Relaxed structures: SnS2

In SnS2, one Sn atom in 9 was replaced by Cr, Cu or Te. All runs used one cell of 27 atoms, in which the atoms and the lattice relaxed.

Cr substituting for Sn in SnS2 (P-3m1), 1 in 9, spin-polarized, relaxed in r2SCAN+rVV10:
{"group": "R-3m", "cell": {"a": 10.97, "c": 17.283}, "sites": [["Cr", "3a", 0, 0, 0], ["S", "18h", 0.1055, 0.211, 0.9199], ["S", "18h", 0.1103, 0.5552, 0.9153], ["S", "18h", 0.1105, 0.221, 0.5825], ["Sn", "6c", 0, 0, 0.3321], ["Sn", "18f", 0, 0.3309, 0]]}

Cr substituting for Sn in SnS2 (P-3m1), 1 in 9, spin-polarized, relaxed in rVV10:
{"group": "R-3m", "cell": {"a": 11.202, "c": 16.967}, "sites": [["Cr", "3a", 0, 0, 0], ["S", "18h", 0.1037, 0.2074, 0.9177], ["S", "18h", 0.1102, 0.5551, 0.9122], ["S", "18h", 0.1104, 0.2208, 0.5795], ["Sn", "6c", 0, 0, 0.3314], ["Sn", "18f", 0, 0.3302, 0]]}

Cu substituting for Sn in SnS2 (P-3m1), 1 in 9, spin-polarized, relaxed in r2SCAN+rVV10:
{"group": "R-3m", "cell": {"a": 10.903, "c": 17.655}, "sites": [["Cu", "3a", 0, 0, 0], ["S", "18h", 0.1046, 0.2092, 0.9211], ["S", "18h", 0.1108, 0.5554, 0.9164], ["S", "18h", 0.1108, 0.2216, 0.5837], ["Sn", "6c", 0, 0, 0.3328], ["Sn", "18f", 0, 0.3316, 0]]}

Cu substituting for Sn in SnS2 (P-3m1), 1 in 9, spin-polarized, relaxed in rVV10:
{"group": "R-3m", "cell": {"a": 11.161, "c": 17.147}, "sites": [["Cu", "3a", 0, 0, 0], ["S", "18h", 0.105, 0.2099, 0.9173], ["S", "18h", 0.1105, 0.5552, 0.9125], ["S", "18h", 0.1106, 0.2212, 0.5803], ["Sn", "6c", 0, 0, 0.3322], ["Sn", "18f", 0, 0.3314, 0]]}

Te substituting for Sn in SnS2 (P-3m1), 1 in 9, relaxed in r2SCAN+rVV10:
{"group": "R-3m", "cell": {"a": 11.026, "c": 17.942}, "sites": [["S", "18h", 0.1029, 0.5515, 0.5832], ["S", "18h", 0.111, 0.222, 0.5853], ["S", "18h", 0.111, 0.5555, 0.9185], ["Sn", "6c", 0, 0, 0.3335], ["Sn", "18f", 0, 0.3344, 0], ["Te", "3a", 0, 0, 0]]}

Te substituting for Sn in SnS2 (P-3m1), 1 in 9, relaxed in rVV10:
{"group": "R-3m", "cell": {"a": 11.265, "c": 17.564}, "sites": [["S", "18h", 0.1033, 0.5517, 0.58], ["S", "18h", 0.1111, 0.2222, 0.2488], ["S", "18h", 0.1111, 0.2222, 0.5818], ["Sn", "6c", 0, 0, 0.3338], ["Sn", "18f", 0, 0.3343, 0], ["Te", "3a", 0, 0, 0]]}
